Co3Ni3P2As4 (Cm)

The starting structure is that of NiAs (P6_3/mmc), with 1/2 of the Ni replaced by Co and 1/3 of the As replaced by P in one ordered arrangement.

We optimised the atoms and lattice with plane-wave PBEsol, keeping the symmetry. We then ran r2SCAN on the result. For comparison we relaxed it with the machine-learned potential MACE-MPA-0.

Computing times, on virtual CPUs of a shared Intel Xeon (Granite Rapids) server
Method | k-points | One run
PBEsol | 10×7×10 | 2.8 min on 8 CPUs
r2SCAN | 10×7×10 | 8.8 min on 2 CPUs
MACE-MPA-0 | n/a | under 1 s on 1 CPU
One run is the wall time to compute the 12-atom cell from scratch, at fixed geometry with those k-points, plus any analysis of its bands, orbitals and charges, which differs between methods.

The density of states is a broadened average over interpolated bands, and can be 20% or more from the value at the Fermi level itself. The properties listed below are for a state with no moment on Co or Ni. The formation energy's elemental references include orthorhombic P.

The crystal is monoclinic (Cm). Its primitive cell in POSCAR format:
Co3Ni3P2As4
1.0
0 0 3.3861
-4.9753 0 0
0.0217 -9.1753 -1.693
P Co Ni As
2 3 3 4
Direct
0.4477 0.2809 0.8954
0.219 0.7888 0.438
0.0026 0.4914 0.0051
0.3553 0.0074 0.7105
0.6636 0.9929 0.3273
0.9735 0.0004 0.947
0.3104 0.5056 0.6207
0.6942 0.5004 0.3883
0.885 0.6856 0.77
0.7823 0.1766 0.5646
0.5511 0.7845 0.1022
0.1154 0.2856 0.2308

Property | Method and value
Formation energy (eV/atom) | PBEsol gives −0.431, MACE-MPA-0 gives −0.346
Volume per atom (Å³) | PBEsol gives 12.88, MACE-MPA-0 gives 13.43
Bulk modulus (GPa) | MACE-MPA-0 gives 148
Density of states within 0.4 eV of E_F (states/eV per atom) | PBEsol gives 0.46, r2SCAN gives 0.42

It has no band gap in PBEsol, and the states at the Fermi level are mainly Co d and Ni d.

At 0 K, MACE-MPA-0 finds a vibration that is very soft or unstable.